Relaxed structures: Ti4C3N

One point defect at a time was put into Ti4C3N: C-on-N antisite; Ti vacancy (next to 6 C). The perfect cell has 32 atoms. Its lattice was held, and the atoms relaxed.

Ti4C3N (Pm-3m), relaxed in r2SCAN (VASP):
{"group": "Pm-3m", "cell": {"a": 4.307}, "sites": [["C", "3c", 0, 0.5, 0.5], ["N", "1a", 0, 0, 0], ["Ti", "1b", 0.5, 0.5, 0.5], ["Ti", "3d", 0, 0, 0.5]]}

A neutral C-on-N antisite in Ti4C3N (Pm-3m), 32-atom cell, relaxed in r2SCAN (VASP):
{"group": "Im-3m", "cell": {"a": 8.613}, "sites": [["C", "2a", 0, 0, 0], ["C", "24h", 0, 0.2505, 0.2505], ["N", "6b", 0, 0, 0.5], ["Ti", "8c", 0.25, 0.25, 0.25], ["Ti", "12d", 0, 0.25, 0.5], ["Ti", "12e", 0, 0, 0.2497]]}

A neutral C-on-N antisite in Ti4C3N (Pm-3m), 32-atom cell, relaxed in PBEsol (Quantum ESPRESSO):
{"group": "Im-3m", "cell": {"a": 8.537}, "sites": [["C", "2a", 0, 0, 0], ["C", "24h", 0, 0.2505, 0.2505], ["N", "6b", 0, 0, 0.5], ["Ti", "8c", 0.25, 0.25, 0.25], ["Ti", "12d", 0, 0.25, 0.5], ["Ti", "12e", 0, 0, 0.2501]]}

A neutral Ti vacancy (next to 6 C) in Ti4C3N (Pm-3m), 32-atom cell, relaxed in r2SCAN (VASP):
{"group": "Im-3m", "cell": {"a": 8.613}, "sites": [["C", "12d", 0, 0.25, 0.5], ["C", "12e", 0, 0, 0.2557], ["N", "8c", 0.25, 0.25, 0.25], ["Ti", "6b", 0, 0, 0.5], ["Ti", "24h", 0, 0.2476, 0.2476]]}

A neutral Ti vacancy (next to 6 C) in Ti4C3N (Pm-3m), 32-atom cell, relaxed in PBEsol (Quantum ESPRESSO):
{"group": "Im-3m", "cell": {"a": 8.537}, "sites": [["C", "12d", 0, 0.25, 0.5], ["C", "12e", 0, 0, 0.2542], ["N", "8c", 0.25, 0.25, 0.25], ["Ti", "6b", 0, 0, 0.5], ["Ti", "24h", 0, 0.248, 0.248]]}
